Relaxed structures: FeCoNi

In FeCoNi, one Co atom in 9 was replaced by Al, Mn or Pt. All runs used one cell of 27 atoms, in which the atoms and the lattice relaxed.

Al substituting for Co in FeCoNi (I4mm), 1 in 9, spin-polarized, relaxed in PBEsol:
{"group": "I4mm", "cell": {"a": 7.377, "c": 10.638}, "sites": [["Al", "2a", 0, 0, 0.6741], ["Co", "8c", 0.1669, 0.1669, 0.1681], ["Co", "8d", 0, 0.3401, 0.6676], ["Fe", "2a", 0, 0, 0.9988], ["Fe", "8c", 0.1674, 0.1674, 0.4993], ["Fe", "8d", 0, 0.3329, 0.999], ["Ni", "2a", 0, 0, 0.331], ["Ni", "8c", 0.1692, 0.1692, 0.8333], ["Ni", "8d", 0, 0.3329, 0.3318]]}

Mn substituting for Co in FeCoNi (I4mm), 1 in 9, spin-polarized, relaxed in PBEsol:
{"group": "I4mm", "cell": {"a": 7.358, "c": 10.735}, "sites": [["Co", "8c", 0.1681, 0.1681, 0.1687], ["Co", "8d", 0, 0.3373, 0.6695], ["Fe", "2a", 0, 0, 0.9988], ["Fe", "8c", 0.1665, 0.1665, 0.4982], ["Fe", "8d", 0, 0.3335, 0.9988], ["Mn", "2a", 0, 0, 0.6746], ["Ni", "2a", 0, 0, 0.3289], ["Ni", "8c", 0.1686, 0.1686, 0.833], ["Ni", "8d", 0, 0.333, 0.3313]]}

Pt substituting for Co in FeCoNi (I4mm), 1 in 9, spin-polarized, relaxed in PBEsol:
{"group": "I4mm", "cell": {"a": 7.423, "c": 10.675}, "sites": [["Co", "8c", 0.1664, 0.1664, 0.17], ["Co", "8d", 0, 0.341, 0.6682], ["Fe", "2a", 0, 0, 0.0009], ["Fe", "8c", 0.1703, 0.1703, 0.4973], ["Fe", "8d", 0, 0.3335, 0.9994], ["Ni", "2a", 0, 0, 0.3322], ["Ni", "8c", 0.1688, 0.1688, 0.8342], ["Ni", "8d", 0, 0.3332, 0.3314], ["Pt", "2a", 0, 0, 0.665]]}
